Sc4S3O5 (Cm)

This crystal was built from ScO2 (C2/m) by replacing 37.5% of the O by S in an ordered pattern.

How was it computed?
We optimised the atoms and lattice with plane-wave r2SCAN, keeping the symmetry. We then ran the hybrid HSE06 on the result. For comparison we relaxed it with PBEsol.

Computing times, on virtual CPUs of a shared AMD EPYC server
Method | k-points | One run
r2SCAN | 8×8×4 | 2.8 min on 1 CPU
PBEsol | 8×8×4 | 77 s on 1 CPU
r2SCAN (second run) | 8×8×4 | 92 s on 1 CPU
HSE06 | 5×5×3 | 2.3 min on 2 CPUs
One run is the wall time to compute the 12-atom cell from scratch, at fixed geometry with those k-points, plus any analysis of its bands, orbitals and charges, which differs between methods. Semilocal runs correct the energies, forces and stresses of HSE06 for a coarse k-mesh, and a single run's time leaves them out.

An atom moved by 1.8 Å as the cell relaxed, so its bonds may not be those that it was built with. The cell's proportions changed by 32% as it relaxed. The formation energy's elemental references include the S8 molecule. The HSE06 k-mesh is coarse, which can put its gap about 0.05 eV off.

Where are the atoms?
{"space_group": "Cm (No. 8)", "abc_angstrom": [16.037, 3.498, 7.497], "angles": [90, 112.45, 90], "sites": [["S", "2a", 0.5809, 0, 0.4202], ["S", "2a", 0.1031, 0, 0.0141], ["O", "2a", 0.8758, 0, 0.9486], ["O", "2a", 0.4474, 0, 0.6719], ["O", "2a", 0.7684, 0, 0.3821], ["O", "2a", 0.1607, 0, 0.855], ["S", "2a", 0.8268, 0, 0.2312], ["O", "2a", 0.2832, 0, 0.6735], ["Sc", "2a", 0.8728, 0, 0.6768], ["Sc", "2a", 0.3134, 0, 0.9658], ["Sc", "2a", 0.5765, 0, 0.7498], ["Sc", "2a", 0.1911, 0, 0.4109]]}

What is known of its stability?
At 0 K, r2SCAN finds no imaginary vibration at the zone centre.

What does the calculation predict?
Method | Band gap (eV) | Formation energy (eV/atom) | Volume per atom (Å³) | Mean static permittivity
r2SCAN | 1.84 | −2.625 | 16.19 | 11.9
HSE06 | 2.69 | n/a | n/a | n/a
PBEsol | 1.40 | −2.453 | 15.87 | 12.8

In r2SCAN the valence edge is mainly S p.